Relaxed structures from a DFT study of Ge on Zn's site in ZnTe (F-43m)

They can include metastable forms and reference structures, such as a clean host or a free molecule. Learned potentials proposed many of the starting structures, and made any amorphous part.

A periodic cell (GeTe27Zn26, charge +1, net moment 1 μB), relaxed in HSE06:
54
Lattice="9.1221 0 -9.1221 0 9.1221 -9.1221 9.1221 9.1221 0" pbc="T T T"
Te 10.665 10.679 -16.7
Te 13.68 13.675 -16.717
Te 16.661 16.683 -16.654
Te 10.639 7.6 -13.675
Te 7.603 10.637 -13.671
Te 13.682 10.64 -13.683
Te 10.648 13.675 -13.685
Te 16.716 13.676 -13.681
Te 13.683 16.707 -13.683
Zn 6.091 6.092 -12.153
Zn 12.158 12.159 -12.156
Zn 9.124 9.127 -12.149
Te 16.694 10.691 -10.671
Te 13.685 13.676 -10.65
Te 10.713 16.683 -10.705
Te 10.642 4.571 -10.642
Te 7.602 7.6 -10.641
Te 13.679 7.6 -10.639
Te 4.572 10.638 -10.64
Te 10.642 10.64 -10.642
Te 7.607 13.681 -10.636
Zn 6.052 3.076 -9.077
Zn 3.071 6.059 -9.09
Zn 9.123 6.099 -9.12
Zn 6.093 9.127 -9.119
Zn 12.153 9.126 -9.122
Zn 9.123 12.158 -9.12
Ge 9.118 18.223 -9.126
Te 7.6 4.572 -7.601
Te 4.567 7.6 -7.603
Te 10.642 7.599 -7.602
Te 7.601 10.64 -7.601
Te 13.672 10.637 -7.604
Te 10.637 13.68 -7.607
Zn 3.04 3.05 -6.082
Zn 9.076 3.073 -6.052
Zn 0.032 6.059 -6.051
Zn 6.075 6.084 -6.071
Zn 12.156 6.091 -6.087
Zn 3.059 9.088 -6.061
Zn 9.122 9.125 -6.091
Zn 6.088 12.159 -6.085
Zn 6.041 0.044 -6.039
Te 4.56 4.553 -4.561
Te 7.605 7.6 -4.565
Te 10.64 10.636 -4.572
Zn 3.083 0.045 -3.08
Zn 0.046 3.075 -3.07
Zn 9.095 6.063 -3.063
Zn 6.065 9.09 -3.057
Zn 6.084 3.052 -3.037
Zn 3.05 6.083 -3.046
Zn 3.069 3.073 -0.043
Zn 6.057 6.062 -0.026

A periodic cell (GeTe27Zn26), relaxed in HSE06:
54
Lattice="9.1221 0 -9.1221 0 9.1221 -9.1221 9.1221 9.1221 0" pbc="T T T"
Zn 15.153 15.183 -18.189
Te 10.593 10.615 -16.756
Te 13.636 13.62 -16.717
Te 16.493 16.621 -16.466
Zn 12.13 9.111 -15.22
Zn 15.186 12.144 -15.19
Zn 12.145 15.182 -15.204
Zn 9.091 6.055 -15.14
Te 10.625 7.596 -13.671
Te 13.664 10.599 -13.687
Te 10.629 13.627 -13.709
Te 16.709 13.63 -13.651
Te 13.674 16.671 -13.676
Te 7.584 10.659 -13.648
Zn 12.169 6.105 -12.151
Zn 12.161 12.148 -12.167
Zn 9.162 15.194 -12.187
Zn 6.087 6.066 -12.146
Zn 9.113 9.13 -12.149
Zn 15.209 9.128 -12.141
Te 10.872 16.639 -10.835
Te 10.642 4.568 -10.639
Te 7.595 7.595 -10.637
Te 13.686 7.602 -10.615
Te 10.632 10.643 -10.63
Te 4.584 10.66 -10.646
Te 16.705 10.695 -10.639
Te 13.698 13.637 -10.643
Te 7.619 13.739 -10.609
Ge 9.056 17.991 -9.153
Zn 6.072 3.052 -9.082
Zn 3.089 6.062 -9.136
Zn 9.12 6.09 -9.116
Zn 6.085 9.132 -9.119
Zn 12.155 9.131 -9.109
Zn 9.12 12.181 -9.112
Te 7.594 4.573 -7.589
Te 4.562 7.601 -7.604
Te 10.639 7.596 -7.593
Te 7.603 10.644 -7.599
Te 13.653 10.659 -7.582
Te 10.622 13.73 -7.609
Zn 9.088 3.021 -6.093
Zn 3.019 3.096 -6.088
Zn 6.084 6.111 -6.063
Zn 9.126 9.132 -6.077
Zn 5.98 0.066 -5.974
Te 4.561 4.577 -4.553
Te 10.649 10.657 -4.574
Te 7.617 7.608 -4.542
Zn 3.13 0.06 -3.119
Zn 0.025 3.043 -3.031
Zn 6.102 3.103 -3.008
Zn 3.012 3.015 -0.019

A periodic cell (GeTe27Zn26, charge -1, net moment 1 μB), relaxed in HSE06:
54
Lattice="9.1221 0 -9.1221 0 9.1221 -9.1221 9.1221 9.1221 0" pbc="T T T"
Zn 12.033 12.025 -18.125
Zn 15.113 15.169 -18.138
Te 10.426 10.387 -16.926
Te 13.615 13.564 -16.688
Te 16.49 16.656 -16.486
Zn 12.089 9.262 -15.266
Zn 9.229 12.027 -15.315
Zn 9.104 6.127 -15.151
Zn 12.181 15.168 -15.168
Zn 15.182 12.13 -15.126
Te 10.65 7.643 -13.671
Te 10.663 13.567 -13.73
Te 16.735 13.67 -13.656
Te 13.705 16.698 -13.653
Te 13.722 10.536 -13.63
Te 7.616 10.705 -13.639
Zn 12.228 12.131 -12.169
Zn 9.218 15.173 -12.227
Zn 6.112 6.077 -12.12
Zn 12.151 6.132 -12.134
Zn 9.122 9.148 -12.145
Zn 6.118 12.252 -12.107
Te 10.872 16.658 -10.851
Te 10.69 4.568 -10.593
Te 7.621 7.61 -10.611
Te 13.663 7.602 -10.572
Te 4.592 10.702 -10.611
Te 10.643 10.67 -10.616
Te 16.704 10.831 -10.64
Te 13.699 13.672 -10.619
Te 7.629 13.778 -10.598
Zn 3.087 6.127 -9.124
Zn 9.133 6.076 -9.094
Zn 6.09 9.148 -9.107
Zn 12.142 9.148 -9.085
Zn 9.118 12.213 -9.111
Zn 6.069 3.108 -9.032
Te 4.566 7.642 -7.576
Te 10.661 7.589 -7.564
Te 7.616 10.668 -7.583
Te 13.655 10.682 -7.561
Te 10.629 13.769 -7.605
Te 7.636 4.567 -7.536
Zn 3.025 3.135 -6.077
Zn 6.098 6.13 -6.072
Zn 9.141 9.147 -6.077
Zn 6.016 0.104 -5.952
Te 7.656 7.601 -4.557
Te 10.67 10.678 -4.567
Te 4.568 4.612 -4.536
Zn 3.164 0.096 -3.092
Zn 0.072 3.106 -3.034
Zn 6.222 9.051 -2.878
Ge 8.357 8.297 -0.747

A periodic cell (GeTe27Zn26, charge -2), relaxed in HSE06:
54
Lattice="9.1221 0 -9.1221 0 9.1221 -9.1221 9.1221 9.1221 0" pbc="T T T"
Zn 15.208 15.226 -18.166
Te 10.621 10.501 -16.849
Te 13.662 13.613 -16.75
Te 16.63 16.657 -16.518
Zn 12.159 15.158 -15.199
Zn 18.17 15.107 -15.105
Te 10.647 13.548 -13.765
Te 10.65 7.588 -13.714
Te 13.7 10.598 -13.652
Te 7.62 10.652 -13.692
Te 13.711 16.692 -13.738
Te 16.651 13.612 -13.606
Zn 9.14 9.115 -12.171
Zn 9.261 15.247 -12.228
Zn 12.183 6.131 -12.148
Zn 15.309 9.233 -12.062
Zn 18.158 12.129 -12.08
Zn 6.177 12.232 -12.13
Zn 12.279 12.231 -12.126
Zn 15.078 15.115 -12.095
Te 11.312 16.307 -11.106
Te 10.648 4.566 -10.662
Te 7.59 7.568 -10.684
Te 10.662 10.645 -10.66
Te 4.6 10.663 -10.697
Te 13.722 7.621 -10.618
Te 7.683 13.78 -10.622
Te 16.855 10.588 -10.485
Te 13.576 13.755 -10.489
Zn 15.218 12.184 -9.335
Zn 6.075 9.102 -9.164
Zn 9.106 6.074 -9.121
Zn 12.178 9.151 -9.099
Zn 9.136 12.164 -9.129
Ge 9.548 17.42 -9.138
Zn 2.198 6.877 -8.313
Te 7.59 4.515 -7.632
Te 4.645 7.563 -7.589
Te 10.649 7.585 -7.607
Te 7.596 10.618 -7.63
Te 13.722 10.688 -7.631
Te 10.594 13.601 -7.502
Zn 9.151 2.951 -6.211
Zn 6.032 0.042 -6.067
Zn 3.092 3.039 -6.067
Zn 6.159 6.074 -6.055
Zn 3.092 9.137 -6.127
Zn 9.133 9.124 -6.081
Zn 6.068 12.121 -6.071
Te 10.61 10.704 -4.581
Te 4.597 4.574 -4.534
Te 7.63 7.621 -4.52
Zn 12.208 9.221 -3.192
Zn 3.006 2.992 -0.031

A periodic cell (GeTe27Zn26, charge +2), relaxed in DD-RSH-CAM:
54
Lattice="9.1221 0 -9.1221 0 9.1221 -9.1221 9.1221 9.1221 0" pbc="T T T"
Te 16.756 16.744 -16.757
Te 10.637 10.629 -16.724
Te 13.698 13.697 -16.706
Te 10.64 7.602 -13.655
Te 7.612 10.63 -13.662
Te 13.687 10.664 -13.679
Te 10.661 13.697 -13.669
Te 16.709 13.694 -13.693
Te 13.684 16.716 -13.682
Zn 6.092 6.105 -12.151
Zn 9.123 9.124 -12.132
Zn 12.146 12.157 -12.14
Te 13.672 13.695 -10.656
Te 10.631 4.571 -10.631
Te 7.603 7.601 -10.638
Te 13.656 7.599 -10.641
Te 4.578 10.63 -10.628
Te 10.639 10.636 -10.638
Te 16.732 10.619 -10.637
Te 7.605 13.65 -10.639
Te 10.608 16.746 -10.612
Ge 9.125 0.025 -9.117
Zn 6.037 3.085 -9.06
Zn 9.122 6.112 -9.121
Zn 6.108 9.124 -9.119
Zn 12.137 9.122 -9.123
Zn 9.123 12.14 -9.12
Zn 3.067 6.056 -9.046
Te 7.611 4.572 -7.613
Te 4.585 7.603 -7.603
Te 10.639 7.601 -7.605
Te 7.605 10.635 -7.605
Te 13.664 10.628 -7.615
Te 10.637 13.652 -7.606
Zn 3.049 3.039 -6.075
Zn 0.076 6.055 -6.052
Zn 6.072 6.062 -6.076
Zn 12.154 6.108 -6.09
Zn 9.12 9.122 -6.108
Zn 6.104 12.157 -6.098
Zn 6.05 0.069 -6.049
Zn 9.056 3.092 -6.029
Zn 3.085 9.049 -6.034
Te 4.558 4.545 -4.562
Te 7.602 7.598 -4.59
Te 10.63 10.629 -4.582
Zn 3.074 0.07 -3.073
Zn 0.065 3.086 -3.086
Zn 9.046 6.055 -3.066
Zn 6.042 9.043 -3.081
Zn 6.071 3.04 -3.047
Zn 3.047 6.062 -3.046
Zn 3.09 3.091 -0.06
Zn 6.057 6.055 -0.076

A periodic cell (GeTe27Zn26, charge +1, net moment 1 μB), relaxed in DD-RSH-CAM:
54
Lattice="9.1221 0 -9.1221 0 9.1221 -9.1221 9.1221 9.1221 0" pbc="T T T"
Te 10.657 10.677 -16.708
Te 13.679 13.675 -16.713
Te 16.653 16.685 -16.645
Te 10.639 7.601 -13.671
Te 7.603 10.638 -13.665
Te 13.682 10.642 -13.683
Te 10.652 13.675 -13.686
Te 16.712 13.676 -13.68
Te 13.683 16.7 -13.683
Zn 6.092 6.092 -12.152
Zn 12.157 12.157 -12.155
Zn 9.124 9.126 -12.146
Te 16.7 10.693 -10.664
Te 13.685 13.677 -10.655
Te 10.723 16.685 -10.711
Te 10.641 4.577 -10.641
Te 7.602 7.601 -10.64
Te 13.676 7.601 -10.637
Te 4.577 10.639 -10.64
Te 10.641 10.64 -10.64
Te 7.608 13.679 -10.635
Zn 6.048 3.078 -9.073
Zn 3.074 6.056 -9.089
Zn 9.123 6.102 -9.12
Zn 6.096 9.126 -9.119
Zn 12.15 9.125 -9.122
Zn 9.123 12.155 -9.12
Ge 9.115 18.207 -9.129
Te 7.602 4.577 -7.602
Te 4.571 7.601 -7.604
Te 10.642 7.601 -7.602
Te 7.603 10.64 -7.602
Te 13.667 10.638 -7.604
Te 10.636 13.678 -7.607
Zn 3.04 3.052 -6.082
Zn 9.072 3.074 -6.05
Zn 6.074 6.083 -6.07
Zn 12.154 6.091 -6.089
Zn 3.058 9.086 -6.062
Zn 9.121 9.125 -6.094
Zn 6.088 12.158 -6.086
Zn 6.035 0.049 -6.032
Zn 0.033 6.057 -6.049
Te 4.56 4.554 -4.561
Te 7.606 7.601 -4.568
Te 10.64 10.637 -4.577
Zn 3.09 0.049 -3.087
Zn 0.05 3.078 -3.073
Zn 9.095 6.061 -3.065
Zn 6.066 9.089 -3.056
Zn 6.083 3.055 -3.037
Zn 3.051 6.083 -3.046
Zn 3.071 3.074 -0.047
Zn 6.055 6.06 -0.026

A periodic cell (GeTe27Zn26, charge -1, net moment 1 μB), relaxed in DD-RSH-CAM:
54
Lattice="9.1221 0 -9.1221 0 9.1221 -9.1221 9.1221 9.1221 0" pbc="T T T"
Zn 12.013 12.009 -18.124
Zn 15.101 15.169 -18.118
Te 10.403 10.346 -16.951
Te 13.606 13.55 -16.685
Te 16.501 16.689 -16.498
Zn 12.084 9.272 -15.269
Zn 9.23 12.009 -15.338
Zn 9.102 6.135 -15.153
Zn 12.184 15.169 -15.168
Zn 15.182 12.13 -15.118
Te 10.652 7.648 -13.67
Te 10.668 13.552 -13.743
Te 16.738 13.669 -13.651
Te 13.734 10.526 -13.616
Te 7.617 10.719 -13.635
Te 13.707 16.692 -13.647
Zn 12.234 12.13 -12.169
Zn 9.24 15.172 -12.243
Zn 6.116 6.076 -12.116
Zn 12.152 6.138 -12.13
Zn 9.119 9.151 -12.148
Te 10.858 16.691 -10.84
Te 10.692 4.57 -10.593
Te 7.62 7.615 -10.609
Te 13.656 7.607 -10.564
Te 4.597 10.719 -10.61
Te 10.64 10.676 -10.62
Te 16.769 10.795 -10.574
Te 13.703 13.67 -10.615
Te 7.638 13.8 -10.591
Zn 3.083 6.134 -9.125
Zn 9.129 6.074 -9.098
Zn 12.131 9.148 -9.087
Zn 6.085 9.151 -9.107
Zn 9.119 12.217 -9.11
Zn 6.074 3.096 -9.029
Te 4.566 7.647 -7.573
Te 10.66 7.584 -7.567
Te 7.612 10.677 -7.587
Te 13.647 10.681 -7.561
Te 10.627 13.775 -7.603
Te 7.635 4.57 -7.532
Zn 3.028 3.143 -6.075
Zn 6.102 6.138 -6.069
Zn 9.143 9.149 -6.093
Zn 6.007 0.112 -5.94
Te 7.668 7.608 -4.565
Te 10.67 10.679 -4.575
Te 4.57 4.62 -4.534
Zn 3.171 0.106 -3.096
Zn 0.074 3.091 -3.029
Zn 6.126 3.149 -2.98
Zn 6.238 9.06 -2.865
Ge 8.284 8.207 -0.816

A periodic cell (GeTe27Zn26, charge -2), relaxed in DD-RSH-CAM:
54
Lattice="9.1221 0 -9.1221 0 9.1221 -9.1221 9.1221 9.1221 0" pbc="T T T"
Zn 15.206 15.233 -18.16
Te 10.597 10.465 -16.886
Te 13.655 13.608 -16.751
Te 16.627 16.671 -16.508
Zn 12.157 15.153 -15.195
Zn 18.169 15.099 -15.108
Te 10.636 13.535 -13.777
Te 13.718 16.695 -13.751
Te 10.654 7.586 -13.728
Te 7.623 10.66 -13.681
Te 13.7 10.608 -13.641
Te 16.633 13.616 -13.589
Zn 12.184 6.136 -12.151
Zn 9.146 9.108 -12.18
Zn 9.269 15.252 -12.226
Zn 15.32 9.24 -12.051
Zn 18.149 12.125 -12.068
Zn 6.185 12.245 -12.124
Zn 12.278 12.246 -12.116
Zn 15.056 15.118 -12.081
Te 11.332 16.322 -11.109
Te 10.646 4.575 -10.668
Te 7.596 7.566 -10.695
Te 10.664 10.641 -10.668
Te 4.608 10.675 -10.695
Te 13.724 7.626 -10.62
Te 7.689 13.796 -10.612
Te 16.877 10.569 -10.451
Te 13.573 13.754 -10.456
Zn 15.227 12.179 -9.332
Zn 6.075 9.096 -9.174
Ge 9.516 17.388 -9.16
Zn 9.106 6.077 -9.12
Zn 12.176 9.148 -9.099
Zn 9.136 12.156 -9.138
Zn 2.205 6.861 -8.32
Te 7.594 4.52 -7.627
Te 4.652 7.559 -7.59
Te 10.651 7.585 -7.603
Te 7.59 10.619 -7.638
Te 13.719 10.689 -7.634
Te 10.597 13.586 -7.505
Zn 9.148 2.93 -6.229
Zn 6.033 0.062 -6.061
Zn 3.1 3.033 -6.062
Zn 3.093 9.146 -6.135
Zn 9.13 9.125 -6.088
Zn 6.068 12.123 -6.072
Zn 6.165 6.072 -6.048
Te 10.597 10.71 -4.584
Te 4.597 4.577 -4.531
Te 7.635 7.628 -4.514
Zn 3.099 0.119 -3.206
Zn 2.992 2.987 -0.034

A periodic cell (GeTe27Zn26), relaxed in HSE06:
54
Lattice="9.1221 0 -9.1221 0 9.1221 -9.1221 9.1221 9.1221 0" pbc="T T T"
Zn 15.143 15.198 -18.155
Te 10.545 10.535 -16.808
Te 13.617 13.597 -16.722
Te 16.46 16.647 -16.421
Zn 15.179 12.138 -15.19
Zn 12.143 15.169 -15.205
Zn 9.07 6.067 -15.126
Te 10.618 7.598 -13.659
Te 13.652 10.587 -13.698
Te 10.626 13.598 -13.732
Te 13.676 16.659 -13.678
Te 7.58 10.678 -13.625
Te 16.705 13.614 -13.644
Zn 12.159 12.14 -12.172
Zn 9.197 15.201 -12.202
Zn 6.088 6.056 -12.143
Zn 12.17 6.115 -12.139
Zn 9.109 9.134 -12.14
Zn 15.204 9.131 -12.144
Te 10.937 16.646 -10.885
Te 10.64 4.568 -10.633
Te 7.593 7.59 -10.636
Te 13.684 7.612 -10.601
Te 10.627 10.649 -10.622
Te 4.606 10.68 -10.647
Te 16.72 10.664 -10.626
Te 13.709 13.613 -10.647
Te 7.639 13.786 -10.589
Zn 3.109 6.064 -9.155
Ge 9.026 17.871 -9.204
Zn 6.084 3.038 -9.075
Zn 9.118 6.091 -9.11
Zn 6.091 9.134 -9.119
Zn 12.15 9.139 -9.099
Zn 9.121 12.194 -9.107
Te 7.596 4.569 -7.587
Te 4.573 7.599 -7.608
Te 10.64 7.595 -7.588
Te 7.608 10.649 -7.599
Te 13.639 10.678 -7.571
Te 10.613 13.769 -7.617
Zn 9.084 2.982 -6.122
Zn 3.008 3.138 -6.095
Zn 6.092 6.117 -6.054
Zn 2.994 9.097 -6.113
Zn 9.13 9.138 -6.076
Zn 5.954 0.104 -5.939
Te 10.658 10.676 -4.585
Te 4.562 4.595 -4.544
Te 7.628 7.613 -4.539
Zn 3.173 0.102 -3.151
Zn 0.028 3.035 -3.021
Zn 6.122 3.153 -2.985
Zn 2.985 2.983 -0.023

A periodic cell (GeTe27Zn26), relaxed in DD-RSH-CAM:
54
Lattice="9.1221 0 -9.1221 0 9.1221 -9.1221 9.1221 9.1221 0" pbc="T T T"
Zn 15.15 15.197 -18.162
Te 10.52 10.532 -16.832
Te 13.617 13.599 -16.723
Te 16.459 16.66 -16.418
Zn 15.179 12.14 -15.189
Zn 12.143 15.169 -15.206
Zn 9.076 6.064 -15.131
Te 10.623 7.602 -13.665
Te 13.655 10.59 -13.695
Te 10.625 13.602 -13.73
Te 13.674 16.649 -13.675
Te 7.587 10.678 -13.624
Te 16.706 13.614 -13.641
Zn 12.16 12.142 -12.171
Zn 9.191 15.201 -12.194
Zn 6.088 6.056 -12.143
Zn 12.176 6.115 -12.147
Zn 9.112 9.129 -12.142
Zn 15.215 9.137 -12.133
Te 10.941 16.66 -10.885
Te 10.646 4.581 -10.637
Te 7.592 7.592 -10.637
Te 13.692 7.613 -10.607
Te 10.631 10.648 -10.625
Te 4.608 10.68 -10.641
Te 16.745 10.664 -10.598
Te 13.709 13.616 -10.648
Te 7.636 13.782 -10.592
Ge 9.029 17.856 -9.201
Zn 6.085 3.041 -9.071
Zn 3.104 6.062 -9.148
Zn 9.117 6.092 -9.111
Zn 6.089 9.129 -9.117
Zn 12.151 9.132 -9.104
Zn 9.12 12.187 -9.11
Te 7.592 4.582 -7.582
Te 4.567 7.602 -7.603
Te 10.641 7.595 -7.588
Te 7.605 10.648 -7.597
Te 13.637 10.676 -7.58
Te 10.611 13.764 -7.618
Zn 9.083 2.987 -6.123
Zn 3.008 3.125 -6.097
Zn 2.988 9.107 -6.119
Zn 9.125 9.131 -6.076
Zn 6.085 6.115 -6.05
Zn 5.947 0.108 -5.934
Te 10.651 10.674 -4.589
Te 4.559 4.583 -4.547
Te 7.623 7.613 -4.532
Zn 3.176 0.108 -3.157
Zn 0.033 3.036 -3.018
Zn 6.12 3.14 -2.99
Zn 2.983 2.987 -0.025

A periodic cell (GeTe27Zn26, charge -1, atomic moments summing to 0.5 μB), relaxed in r2SCAN+rVV10:
54
Lattice="9.1221 0 -9.1221 0 9.1221 -9.1221 9.1221 9.1221 0" pbc="T T T"
Te 10.659 10.727 -16.715
Te 13.659 13.657 -16.741
Te 16.499 16.681 -16.512
Zn 12.136 9.171 -15.223
Zn 15.176 12.178 -15.181
Zn 18.149 15.205 -15.127
Te 10.617 7.624 -13.692
Te 7.569 10.676 -13.668
Te 10.622 13.639 -13.723
Te 13.67 16.714 -13.729
Te 13.703 10.621 -13.647
Te 16.7 13.621 -13.608
Zn 12.154 6.139 -12.159
Zn 9.119 9.154 -12.166
Zn 12.196 12.201 -12.167
Zn 15.167 15.202 -12.158
Zn 15.304 9.265 -12.047
Zn 18.135 12.081 -12.039
Te 10.892 16.647 -10.974
Te 10.623 4.576 -10.674
Te 7.591 7.607 -10.662
Te 4.573 10.673 -10.675
Te 10.634 10.674 -10.651
Te 13.686 7.642 -10.642
Te 13.712 13.661 -10.608
Te 7.613 13.765 -10.638
Te 16.931 10.457 -10.42
Zn 15.307 12.098 -9.241
Zn 9.123 6.097 -9.129
Zn 15.167 6.12 -9.095
Zn 3.032 6.169 -9.136
Zn 6.095 9.153 -9.143
Zn 12.164 9.158 -9.119
Zn 9.121 12.209 -9.129
Ge 0.73 8.236 -8.491
Te 7.569 4.578 -7.627
Te 4.573 7.646 -7.612
Te 10.631 7.618 -7.611
Te 7.594 10.675 -7.616
Te 13.651 10.733 -7.631
Te 10.588 13.772 -7.623
Zn 2.992 3.136 -6.128
Zn 9.056 3.062 -6.106
Zn 6.091 6.131 -6.094
Zn 12.134 6.067 -6.106
Zn 9.116 9.156 -6.08
Zn 5.957 0.12 -6.046
Te 4.548 4.608 -4.577
Te 7.586 7.65 -4.561
Te 10.608 10.731 -4.597
Zn 3.113 0.13 -3.212
Zn 9.129 6.106 -3.116
Zn 6.086 3.127 -3.031
Zn 3.027 3.071 -0.051
